Relaxed structures from a DFT study of Zn on Si's site in Si3N4 (P31c)

They can include metastable forms and reference structures, such as a clean host or a free molecule. Learned potentials proposed many of the starting structures, and made any amorphous part.

A periodic cell (N48Si35Zn, charge -2), relaxed in HSE06:
84
Lattice="3.8763 -6.7139 5.6197 -7.7525 0 5.6197 -3.8763 -6.7139 -5.6197" pbc="T T T"
N -3.881 -6.721 -3.983
N -2.67 -8.851 -2.626
N -6.33 -6.698 -2.593
N -2.621 -4.62 -2.591
N -1.597 -11.133 -1.302
N -5.092 -9.29 -1.313
N -8.796 -6.422 -1.29
N -1.036 -6.41 -1.272
N -1.17 -2.617 -1.28
Si -3.555 -8.458 -1.171
N -3.87 -6.746 -1.174
N -5.537 -4.45 -1.247
Si -5.497 -6.17 -1.148
Si -2.57 -5.61 -1.146
Si -1.376 -9.989 0.007
Si -6.185 -9.593 -0.009
Si -8.004 -7.281 -0.011
Si -0.196 -7.25 0.023
Si -5.247 -3.252 -0.02
Si -2.326 -2.886 -0.009
N -2.701 -9.002 0.124
N -6.381 -6.764 0.2
N -2.697 -4.559 0.209
N -1.158 -10.835 1.542
N -5.59 -9.026 1.533
N -8.802 -7.012 1.519
N -0.869 -6.911 1.502
N -5.034 -3.983 1.543
N -1.691 -2.312 1.515
Si 0.309 -11.729 1.644
Si -10.322 -7.843 1.631
Si -5.538 -7.272 1.637
N -4.045 -6.575 1.646
Si -3.612 -4.988 1.643
Si -1.635 -0.579 1.639
Zn -2.57 -7.805 1.661
N -3.867 -11.199 2.514
N -7.758 -4.473 2.503
N 0.025 -4.439 2.556
Si -4.094 -12.873 2.81
Si -2.288 -10.533 2.849
Si -5.199 -10.137 2.814
Si -8.004 -6.163 2.82
Si -0.185 -6.144 2.791
Si -6.186 -3.811 2.803
Si 1.601 -3.818 2.827
Si -9.111 -3.445 2.81
Si -1.354 -3.434 2.806
N -6.485 -11.313 3.013
N -6.387 -6.715 3.033
N 1.465 -6.667 3.026
N -2.629 -4.587 3.013
N -6.556 -2.13 3.046
N -2.604 -8.941 3.203
N -0.999 -6.375 4.341
N -5.566 -4.414 4.324
Si -6.434 -12.294 4.444
N -5.057 -9.326 4.356
N -3.852 -6.724 4.449
Si -5.482 -6.16 4.407
Si 2.275 -6.13 4.446
Si -2.548 -5.595 4.421
Si -3.549 -8.442 4.467
Si -7.446 -1.706 4.458
N -7.763 -8.95 5.327
N -0.01 -8.933 5.29
N -3.898 -2.251 5.305
Si -6.202 -9.591 5.624
Si -0.22 -7.249 5.606
Si -5.232 -3.296 5.61
N -6.542 -11.292 5.838
N -6.268 -6.77 5.791
N 1.431 -6.736 5.826
N -2.673 -4.574 5.818
N -6.508 -2.129 5.83
N -2.657 -8.832 5.89
N -5.03 -4.103 7.143
N -5.568 -9.028 7.161
Si -5.501 -7.287 7.249
N -1.019 -7.022 7.151
Si -2.553 -7.834 7.279
N -3.863 -6.71 7.275
Si -3.549 -5.011 7.252
N -3.857 -6.722 10.09

A periodic cell (N48Si35Zn, charge -3, net moment 1 μB), relaxed in HSE06:
84
Lattice="3.8763 -6.7139 5.6197 -7.7525 0 5.6197 -3.8763 -6.7139 -5.6197" pbc="T T T"
N -3.847 -6.721 -3.977
N -6.288 -6.717 -2.655
N -2.667 -8.852 -2.617
N -2.626 -4.646 -2.615
N -1.617 -11.11 -1.309
N -5.082 -9.315 -1.304
N -8.774 -6.413 -1.302
N -1.037 -6.406 -1.274
N -1.216 -2.723 -1.303
Si -3.557 -8.465 -1.169
N -3.87 -6.759 -1.175
Si -5.498 -6.192 -1.192
Si -2.581 -5.613 -1.157
N -5.537 -4.46 -1.243
Si -1.38 -9.984 0.005
Si -6.182 -9.605 -0.008
Si -8.001 -7.29 -0.026
Si -0.203 -7.249 0.02
Si -5.256 -3.254 -0.004
Si -2.345 -2.904 -0.012
N -2.7 -8.992 0.133
N -6.374 -6.777 0.177
N -2.741 -4.577 0.206
N -1.149 -10.827 1.537
N -5.581 -9.03 1.526
N -8.778 -7.026 1.517
N -0.874 -6.916 1.502
N -1.774 -2.373 1.548
Si -1.577 -0.642 1.509
Si 0.31 -11.743 1.625
Si -10.302 -7.849 1.634
Si -5.544 -7.276 1.624
N -5.051 -3.966 1.571
Zn -2.579 -7.806 1.676
N -4.056 -6.578 1.654
Si -3.639 -4.987 1.65
N -3.855 -11.206 2.507
N -7.752 -4.492 2.472
N 0.011 -4.445 2.559
Si -4.055 -12.894 2.791
Si -5.182 -10.139 2.805
Si -7.998 -6.169 2.815
Si -0.194 -6.15 2.796
Si -6.217 -3.77 2.834
Si 1.589 -3.816 2.818
Si -9.112 -3.479 2.785
Si -1.384 -3.457 2.821
Si -2.279 -10.543 2.851
N -6.473 -11.294 3
N -6.391 -6.737 3.031
N 1.456 -6.669 3.027
N -2.646 -4.617 3.024
N -6.642 -2.116 3.122
N -2.606 -8.95 3.216
N -1.022 -6.393 4.336
N -5.577 -4.423 4.33
Si -6.423 -12.288 4.422
N -5.056 -9.333 4.352
Si -5.492 -6.167 4.404
Si 2.263 -6.108 4.448
Si -2.563 -5.614 4.428
Si -3.55 -8.452 4.487
N -3.866 -6.738 4.456
Si -7.618 -1.67 4.64
N -7.766 -8.948 5.318
N -0.027 -8.927 5.297
N -3.887 -2.263 5.294
Si -6.205 -9.591 5.617
Si -0.242 -7.243 5.621
Si -5.229 -3.298 5.607
N -6.532 -11.288 5.826
N -6.277 -6.773 5.791
N 1.37 -6.656 5.825
N -2.676 -4.585 5.82
N -2.673 -8.84 5.918
N -6.476 -2.143 5.857
N -5.031 -4.109 7.143
N -5.577 -9.033 7.155
N -1.043 -7.036 7.169
Si -2.581 -7.856 7.341
Si -5.506 -7.291 7.253
N -3.875 -6.71 7.267
Si -3.551 -5.017 7.258
N -3.864 -6.653 10.038

A periodic cell (N48Si35Zn, charge -4), relaxed in HSE06:
84
Lattice="3.8763 -6.7139 5.6197 -7.7525 0 5.6197 -3.8763 -6.7139 -5.6197" pbc="T T T"
N -3.777 -6.679 -3.919
N -6.255 -6.732 -2.703
N -2.662 -8.841 -2.608
N -2.602 -4.613 -2.6
N -1.624 -11.072 -1.33
N -5.078 -9.337 -1.287
N -8.764 -6.411 -1.312
N -1.03 -6.407 -1.283
N -5.536 -4.47 -1.252
Si -3.561 -8.468 -1.166
N -3.866 -6.769 -1.172
Si -5.502 -6.215 -1.25
Si -2.583 -5.623 -1.17
N -1.231 -2.741 -1.25
Si -1.372 -9.973 0.001
Si -6.188 -9.612 -0.002
Si -7.986 -7.287 -0.043
Si -0.196 -7.245 0.014
Si -5.269 -3.266 -0.006
Si -2.395 -2.953 0.01
N -2.693 -8.986 0.133
N -6.357 -6.789 0.157
N -2.766 -4.619 0.204
Si -1.411 -0.764 1.248
N -1.134 -10.812 1.531
N -5.588 -9.039 1.531
N -8.729 -7.023 1.521
N -0.873 -6.911 1.493
Si 0.333 -11.715 1.639
Si -5.55 -7.284 1.615
N -5.056 -3.993 1.561
N -1.911 -2.427 1.597
Si -10.251 -7.817 1.67
Zn -2.57 -7.812 1.679
N -4.056 -6.604 1.667
Si -3.655 -5.01 1.653
N -3.859 -11.22 2.497
N -7.739 -4.486 2.481
N -0.006 -4.431 2.554
Si -4.008 -12.928 2.768
Si -2.282 -10.567 2.843
Si -5.182 -10.156 2.806
Si -7.974 -6.155 2.816
Si -0.202 -6.138 2.788
Si 1.576 -3.799 2.798
Si -6.213 -3.726 2.835
Si -1.423 -3.466 2.835
Si -9.07 -3.448 2.817
N -6.487 -11.293 3.003
N -6.378 -6.74 3.033
N 1.452 -6.639 3.002
N -2.658 -4.649 3.031
N -6.632 -2.116 3.106
N -2.616 -8.969 3.205
N -1.026 -6.404 4.326
N -5.575 -4.418 4.328
Si -6.419 -12.298 4.419
N -5.053 -9.339 4.35
Si -5.486 -6.159 4.401
Si 2.239 -6.059 4.425
Si -2.565 -5.632 4.435
Si -3.546 -8.461 4.482
N -3.868 -6.749 4.458
Si -7.856 -1.57 4.993
N -7.754 -8.942 5.318
N -0.044 -8.934 5.282
N -3.886 -2.264 5.289
Si -6.193 -9.59 5.625
Si -0.235 -7.243 5.62
Si -5.247 -3.276 5.591
N -6.514 -11.282 5.825
N -6.272 -6.771 5.786
N 1.346 -6.597 5.798
N -2.677 -4.592 5.819
N -2.674 -8.842 5.905
N -6.461 -2.105 5.887
N -5.039 -4.099 7.13
N -5.573 -9.024 7.167
Si -5.494 -7.283 7.25
N -1.045 -7.034 7.153
N -3.87 -6.706 7.261
Si -3.557 -5.017 7.254
Si -2.576 -7.875 7.359
N -3.892 -6.617 10.04

A periodic cell (N48Si35Zn, charge -1, net moment 1 μB), relaxed in HSE06:
84
Lattice="3.8763 -6.7139 5.6197 -7.7525 0 5.6197 -3.8763 -6.7139 -5.6197" pbc="T T T"
N -3.878 -6.721 -3.944
N -2.671 -8.845 -2.611
N -6.328 -6.704 -2.585
N -2.622 -4.625 -2.581
N -1.594 -11.133 -1.302
N -5.091 -9.291 -1.31
N -8.792 -6.42 -1.288
N -1.028 -6.411 -1.274
N -1.166 -2.618 -1.28
Si -3.555 -8.472 -1.155
N -5.542 -4.45 -1.248
N -3.872 -6.742 -1.063
Si -5.51 -6.163 -1.147
Si -2.553 -5.605 -1.138
Si -1.366 -10 0.008
Si -6.194 -9.605 -0.02
Si -8.012 -7.282 -0.01
Si -0.189 -7.251 0.019
Si -5.251 -3.243 -0.032
Si -2.321 -2.868 -0.012
N -2.698 -9.014 0.137
N -6.377 -6.761 0.209
N -2.692 -4.552 0.214
N -1.156 -10.84 1.544
N -5.592 -9.042 1.529
N -8.799 -7.014 1.524
N -0.868 -6.889 1.492
N -5.045 -3.995 1.534
N -1.69 -2.31 1.516
Si 0.311 -11.729 1.649
Si -10.32 -7.844 1.64
Si -5.596 -7.317 1.64
N -4.023 -6.594 1.647
Si -3.594 -4.915 1.643
Si -1.634 -0.577 1.643
Zn -2.517 -7.844 1.664
N -3.869 -11.209 2.509
N -7.76 -4.469 2.498
N 0.031 -4.436 2.555
Si -4.095 -12.881 2.81
Si -2.292 -10.55 2.841
Si -5.202 -10.156 2.816
Si -8.01 -6.152 2.813
Si -0.173 -6.139 2.789
Si -6.195 -3.803 2.804
Si 1.606 -3.815 2.831
Si -9.114 -3.443 2.812
Si -1.336 -3.425 2.802
N -6.489 -11.324 3.013
N -6.377 -6.699 3.025
N 1.471 -6.669 3.024
N -2.625 -4.578 3.011
N -6.556 -2.125 3.042
N -2.61 -8.954 3.197
N -3.862 -6.721 4.339
N -0.998 -6.377 4.335
N -5.569 -4.405 4.324
Si -6.435 -12.297 4.45
N -5.064 -9.334 4.351
Si -5.496 -6.141 4.412
Si 2.276 -6.13 4.447
Si -2.536 -5.594 4.413
Si -3.56 -8.456 4.456
Si -7.444 -1.704 4.46
N -7.763 -8.95 5.328
N -0.011 -8.932 5.288
N -3.898 -2.249 5.304
Si -6.203 -9.596 5.627
Si -0.217 -7.247 5.606
Si -5.236 -3.289 5.615
N -6.54 -11.296 5.844
N -6.26 -6.772 5.788
N 1.435 -6.737 5.829
N -2.682 -4.584 5.808
N -6.509 -2.123 5.835
N -2.661 -8.823 5.878
N -1.017 -7.025 7.149
N -5.029 -4.097 7.144
N -5.569 -9.03 7.162
Si -5.499 -7.293 7.249
N -3.863 -6.71 7.241
Si -2.552 -7.832 7.274
Si -3.554 -5.011 7.25
N -3.857 -6.722 10.091

A periodic cell (N48Si35Zn, net moment 2 μB), relaxed in DD-RSH-CAM:
84
Lattice="3.8763 -6.7139 5.6197 -7.7525 0 5.6197 -3.8763 -6.7139 -5.6197" pbc="T T T"
N -3.88 -6.723 -3.952
N -2.692 -8.855 -2.634
N -6.325 -6.691 -2.589
N -2.615 -4.629 -2.588
N -1.615 -11.136 -1.307
N -5.082 -9.311 -1.307
N -8.793 -6.421 -1.283
N -1.034 -6.404 -1.268
N -1.167 -2.616 -1.271
Si -3.559 -8.468 -1.174
N -5.54 -4.446 -1.243
N -3.88 -6.745 -1.07
Si -5.514 -6.159 -1.147
Si -2.576 -5.601 -1.145
Si -0.15 -7.266 -0.064
Si -1.375 -10.014 0.012
Si -6.193 -9.605 -0.014
Si -8.013 -7.283 -0.009
Si -5.253 -3.239 -0.028
Si -2.319 -2.87 -0.006
N -2.667 -8.983 0.102
N -6.378 -6.766 0.206
N -2.69 -4.561 0.219
N -1.161 -10.843 1.545
N -5.583 -9.039 1.534
N -8.799 -7.011 1.528
N -0.87 -6.878 1.488
N -5.05 -3.983 1.539
N -1.692 -2.31 1.521
Si 0.308 -11.735 1.647
Si -10.321 -7.841 1.628
Si -5.62 -7.316 1.64
N -4.046 -6.576 1.648
Si -3.608 -4.896 1.644
Si -1.634 -0.575 1.644
Zn -2.59 -7.866 1.653
N -3.87 -11.207 2.528
N -7.76 -4.465 2.517
N 0.02 -4.447 2.533
Si -4.096 -12.88 2.818
Si -2.293 -10.557 2.85
Si -5.205 -10.161 2.821
Si -8.012 -6.141 2.807
Si -6.198 -3.794 2.81
Si 1.607 -3.812 2.817
Si -9.109 -3.439 2.824
Si -1.347 -3.422 2.801
Si -0.142 -6.106 2.866
N -6.49 -11.325 3.011
N -6.385 -6.698 3.032
N 1.464 -6.683 3.017
N -2.613 -4.6 3
N -6.568 -2.123 3.036
N -2.602 -8.953 3.193
N -3.862 -6.722 4.328
N -0.998 -6.381 4.344
N -5.564 -4.402 4.322
Si -6.434 -12.301 4.446
N -5.061 -9.333 4.354
Si -5.489 -6.133 4.406
Si 2.279 -6.138 4.45
Si -2.546 -5.592 4.417
Si -3.555 -8.454 4.455
Si -7.444 -1.7 4.455
N -0.008 -8.937 5.303
N -3.892 -2.249 5.319
N -7.755 -8.954 5.391
Si -6.178 -9.612 5.641
Si -0.213 -7.258 5.623
Si -5.23 -3.284 5.612
N -6.551 -11.297 5.839
N -6.259 -6.773 5.784
N 1.437 -6.748 5.825
N -2.688 -4.582 5.805
N -6.499 -2.113 5.822
N -2.648 -8.805 5.869
N -5.033 -4.099 7.139
N -5.562 -9.03 7.168
Si -5.48 -7.296 7.242
N -1.016 -7.021 7.154
N -3.86 -6.705 7.237
Si -3.554 -5.007 7.249
Si -2.55 -7.829 7.274
N -3.86 -6.719 10.085

A periodic cell (N48Si35Zn, charge -2), relaxed in DD-RSH-CAM:
84
Lattice="3.8763 -6.7139 5.6197 -7.7525 0 5.6197 -3.8763 -6.7139 -5.6197" pbc="T T T"
N -3.882 -6.72 -3.989
N -2.678 -8.854 -2.638
N -6.327 -6.691 -2.599
N -2.618 -4.625 -2.599
N -1.598 -11.134 -1.302
N -5.092 -9.294 -1.31
N -8.795 -6.424 -1.286
N -1.035 -6.411 -1.268
N -1.173 -2.617 -1.276
Si -3.556 -8.459 -1.181
N -3.87 -6.747 -1.179
Si -5.496 -6.169 -1.152
Si -2.571 -5.611 -1.151
N -5.537 -4.449 -1.242
Si -1.373 -9.989 0.005
Si -6.186 -9.592 -0.003
Si -8.002 -7.282 -0.006
Si -0.19 -7.249 0.026
Si -5.246 -3.252 -0.012
Si -2.328 -2.886 -0.004
N -2.689 -8.996 0.104
N -6.378 -6.771 0.193
N -2.708 -4.558 0.203
N -1.164 -10.833 1.544
N -5.587 -9.025 1.537
N -8.8 -7.009 1.523
N -0.856 -6.902 1.502
N -5.04 -3.983 1.549
N -1.691 -2.315 1.518
Si 0.304 -11.729 1.64
Si -10.321 -7.84 1.626
Si -5.54 -7.268 1.635
N -4.053 -6.568 1.642
Si -3.617 -4.985 1.64
Si -1.634 -0.58 1.635
Zn -2.568 -7.805 1.661
N -3.87 -11.202 2.526
N -7.759 -4.472 2.517
N 0.025 -4.438 2.566
Si -4.093 -12.873 2.815
Si -5.199 -10.139 2.819
Si -8.003 -6.16 2.826
Si -0.178 -6.139 2.793
Si -6.19 -3.81 2.809
Si 1.599 -3.819 2.829
Si -9.111 -3.446 2.815
Si -1.353 -3.437 2.811
Si -2.293 -10.539 2.856
N -6.481 -11.32 3.007
N -6.385 -6.703 3.029
N 1.471 -6.66 3.019
N -2.623 -4.594 3.007
N -6.565 -2.131 3.04
N -2.62 -8.952 3.206
N -0.997 -6.379 4.341
N -5.564 -4.41 4.329
Si -6.434 -12.297 4.441
N -5.062 -9.329 4.361
N -3.851 -6.726 4.445
Si -5.479 -6.157 4.406
Si 2.276 -6.131 4.442
Si -2.547 -5.597 4.419
Si -3.553 -8.445 4.471
Si -7.448 -1.705 4.455
N -7.762 -8.949 5.339
N -0.011 -8.934 5.303
N -3.896 -2.25 5.318
Si -6.205 -9.591 5.629
Si -0.22 -7.252 5.609
Si -5.229 -3.292 5.614
N -6.552 -11.291 5.832
N -6.261 -6.778 5.785
N 1.433 -6.746 5.819
N -2.681 -4.572 5.812
N -6.501 -2.121 5.822
N -2.649 -8.826 5.887
N -5.032 -4.103 7.145
N -5.567 -9.03 7.165
Si -5.497 -7.288 7.246
N -1.017 -7.019 7.154
Si -3.55 -5.012 7.248
Si -2.552 -7.832 7.277
N -3.862 -6.71 7.271
N -3.857 -6.722 10.084

A periodic cell (N48Si35Zn, charge -3, net moment 1 μB), relaxed in DD-RSH-CAM:
84
Lattice="3.8763 -6.7139 5.6197 -7.7525 0 5.6197 -3.8763 -6.7139 -5.6197" pbc="T T T"
N -3.849 -6.719 -3.982
N -6.289 -6.709 -2.657
N -2.676 -8.854 -2.63
N -2.622 -4.651 -2.621
N -1.618 -11.11 -1.309
N -5.084 -9.318 -1.301
N -8.775 -6.416 -1.296
N -1.036 -6.407 -1.271
N -1.22 -2.72 -1.298
Si -3.558 -8.466 -1.179
N -3.87 -6.76 -1.181
Si -5.496 -6.191 -1.193
Si -2.582 -5.614 -1.161
N -5.538 -4.459 -1.238
Si -1.378 -9.984 0.003
Si -6.182 -9.604 -0.003
Si -8 -7.291 -0.02
Si -0.197 -7.248 0.023
Si -5.254 -3.254 0.003
Si -2.347 -2.906 -0.008
N -2.69 -8.987 0.114
N -6.372 -6.785 0.172
N -2.75 -4.576 0.2
N -1.155 -10.826 1.539
N -5.578 -9.03 1.531
N -8.777 -7.022 1.521
N -0.861 -6.907 1.503
N -1.772 -2.375 1.55
Si -1.577 -0.642 1.51
Si 0.305 -11.742 1.623
Si -10.302 -7.845 1.629
Si -5.545 -7.274 1.622
Si -3.643 -4.985 1.648
N -5.057 -3.968 1.575
Zn -2.576 -7.805 1.674
N -4.063 -6.572 1.65
N -3.859 -11.209 2.519
N -7.755 -4.49 2.487
N 0.011 -4.443 2.568
Si -4.058 -12.894 2.797
Si -5.184 -10.143 2.81
Si -7.998 -6.165 2.82
Si -0.187 -6.146 2.798
Si -6.22 -3.773 2.84
Si 1.587 -3.816 2.82
Si -9.113 -3.479 2.793
Si -1.383 -3.458 2.824
Si -2.285 -10.549 2.858
N -6.47 -11.302 2.995
N -6.388 -6.726 3.027
N 1.462 -6.661 3.019
N -2.64 -4.623 3.017
N -6.646 -2.118 3.111
N -2.622 -8.961 3.219
N -1.02 -6.396 4.336
N -5.573 -4.42 4.335
Si -6.425 -12.29 4.42
N -5.061 -9.336 4.357
Si -5.489 -6.165 4.402
Si 2.265 -6.107 4.442
Si -2.562 -5.615 4.425
Si -3.555 -8.454 4.488
N -3.864 -6.739 4.452
Si -7.616 -1.671 4.634
N -7.765 -8.946 5.33
N -0.027 -8.928 5.308
N -3.884 -2.261 5.308
Si -6.208 -9.592 5.623
Si -0.241 -7.246 5.622
Si -5.225 -3.294 5.612
N -6.543 -11.287 5.821
N -6.27 -6.78 5.785
N 1.375 -6.669 5.817
N -2.684 -4.582 5.814
N -2.665 -8.835 5.913
N -6.468 -2.134 5.85
N -5.033 -4.109 7.145
N -5.576 -9.036 7.159
Si -5.502 -7.293 7.249
N -1.04 -7.033 7.17
Si -2.579 -7.853 7.336
N -3.873 -6.71 7.262
Si -3.552 -5.017 7.254
N -3.865 -6.654 10.034

A periodic cell (N48Si35Zn, charge -4), relaxed in DD-RSH-CAM:
84
Lattice="3.8763 -6.7139 5.6197 -7.7525 0 5.6197 -3.8763 -6.7139 -5.6197" pbc="T T T"
N -3.775 -6.674 -3.922
N -6.263 -6.721 -2.696
N -2.675 -8.845 -2.621
N -2.598 -4.616 -2.603
N -1.625 -11.073 -1.329
N -5.08 -9.34 -1.287
N -8.767 -6.415 -1.304
N -1.031 -6.408 -1.28
N -5.539 -4.47 -1.251
Si -3.563 -8.467 -1.176
N -3.868 -6.769 -1.177
Si -5.503 -6.214 -1.246
Si -2.586 -5.625 -1.172
N -1.237 -2.728 -1.244
Si -1.37 -9.973 0
Si -6.187 -9.611 0.001
Si -7.987 -7.288 -0.034
Si -0.19 -7.245 0.016
Si -5.27 -3.268 -0.003
Si -2.398 -2.956 0.014
N -2.679 -8.977 0.109
N -6.357 -6.796 0.155
N -2.777 -4.617 0.199
Si -1.402 -0.767 1.246
N -1.139 -10.812 1.533
N -5.584 -9.04 1.535
N -8.73 -7.02 1.529
N -0.857 -6.903 1.492
Si 0.331 -11.713 1.64
Si -5.552 -7.281 1.615
Si -3.66 -5.011 1.65
N -5.061 -3.999 1.558
N -1.898 -2.431 1.593
Si -10.252 -7.814 1.666
Zn -2.568 -7.812 1.677
N -4.067 -6.597 1.661
N -3.863 -11.224 2.512
N -7.743 -4.481 2.505
N -0.005 -4.431 2.567
Si -4.017 -12.927 2.774
Si -2.29 -10.572 2.848
Si -5.184 -10.159 2.811
Si -7.974 -6.151 2.822
Si -0.195 -6.135 2.787
Si 1.574 -3.8 2.8
Si -6.212 -3.73 2.836
Si -1.421 -3.469 2.835
Si -9.072 -3.443 2.827
N -6.483 -11.301 2.999
N -6.376 -6.726 3.029
N 1.459 -6.627 2.994
N -2.652 -4.655 3.023
N -6.627 -2.123 3.082
N -2.638 -8.982 3.204
N -1.024 -6.405 4.325
N -5.57 -4.414 4.332
Si -6.423 -12.3 4.419
N -5.056 -9.343 4.355
Si -5.484 -6.156 4.401
Si 2.242 -6.059 4.419
Si -2.564 -5.633 4.431
Si -3.551 -8.463 4.481
N -3.867 -6.748 4.452
Si -7.855 -1.567 5.003
N -7.752 -8.942 5.332
N -0.045 -8.939 5.298
N -3.883 -2.263 5.308
Si -6.194 -9.591 5.629
Si -0.234 -7.246 5.619
Si -5.242 -3.273 5.597
N -6.527 -11.279 5.821
N -6.265 -6.781 5.78
N 1.354 -6.62 5.784
N -2.686 -4.588 5.812
N -2.665 -8.834 5.894
N -6.45 -2.095 5.881
N -5.038 -4.099 7.133
N -5.571 -9.025 7.168
Si -5.49 -7.283 7.247
N -1.041 -7.033 7.151
Si -2.574 -7.874 7.348
N -3.868 -6.707 7.256
Si -3.556 -5.019 7.251
N -3.894 -6.618 10.042

A periodic cell (N48Si35Zn, charge -1, net moment 1 μB), relaxed in DD-RSH-CAM:
84
Lattice="3.8763 -6.7139 5.6197 -7.7525 0 5.6197 -3.8763 -6.7139 -5.6197" pbc="T T T"
N -3.878 -6.721 -3.951
N -2.685 -8.848 -2.621
N -6.324 -6.695 -2.59
N -2.615 -4.632 -2.586
N -1.594 -11.133 -1.302
N -5.089 -9.294 -1.308
N -8.794 -6.423 -1.285
N -1.028 -6.408 -1.273
N -1.167 -2.615 -1.276
Si -3.554 -8.469 -1.158
N -5.542 -4.451 -1.243
N -3.874 -6.742 -1.063
Si -5.507 -6.164 -1.148
Si -2.556 -5.607 -1.138
Si -1.364 -9.999 0.008
Si -6.193 -9.608 -0.017
Si -8.013 -7.285 -0.009
Si -0.185 -7.25 0.02
Si -5.254 -3.241 -0.028
Si -2.323 -2.865 -0.01
N -2.685 -9.008 0.119
N -6.376 -6.772 0.203
N -2.704 -4.547 0.209
N -1.157 -10.84 1.547
N -5.592 -9.04 1.533
N -8.797 -7.015 1.525
N -0.851 -6.881 1.492
N -5.046 -3.988 1.539
N -1.692 -2.311 1.519
Si 0.309 -11.731 1.648
Si -10.321 -7.844 1.637
Si -5.606 -7.316 1.638
N -4.03 -6.586 1.643
Si -3.597 -4.903 1.641
Si -1.633 -0.577 1.64
Zn -2.499 -7.852 1.668
N -3.872 -11.213 2.525
N -7.762 -4.467 2.515
N 0.031 -4.434 2.571
Si -4.095 -12.883 2.814
Si -2.295 -10.557 2.847
Si -5.202 -10.159 2.821
Si -8.011 -6.149 2.817
Si -0.168 -6.135 2.79
Si -6.199 -3.801 2.807
Si 1.605 -3.814 2.833
Si -9.115 -3.441 2.816
Si -1.335 -3.426 2.806
N -6.484 -11.331 3.007
N -6.376 -6.689 3.019
N 1.476 -6.658 3.017
N -2.62 -4.584 3.004
N -6.566 -2.126 3.037
N -2.627 -8.97 3.2
N -3.862 -6.721 4.328
N -0.996 -6.377 4.335
N -5.569 -4.403 4.324
Si -6.436 -12.299 4.447
N -5.065 -9.336 4.354
Si -5.493 -6.142 4.409
Si 2.278 -6.129 4.442
Si -2.537 -5.598 4.408
Si -3.562 -8.456 4.455
Si -7.444 -1.702 4.457
N -7.759 -8.95 5.345
N -0.013 -8.931 5.304
N -3.896 -2.251 5.321
Si -6.203 -9.598 5.63
Si -0.217 -7.246 5.608
Si -5.234 -3.29 5.618
N -6.552 -11.295 5.838
N -6.254 -6.783 5.78
N 1.438 -6.748 5.821
N -2.691 -4.584 5.801
N -6.499 -2.115 5.826
N -2.655 -8.814 5.872
N -5.03 -4.097 7.146
N -5.569 -9.031 7.163
Si -5.496 -7.292 7.246
N -1.016 -7.025 7.152
N -3.862 -6.711 7.238
Si -3.554 -5.012 7.247
Si -2.552 -7.832 7.271
N -3.857 -6.722 10.087
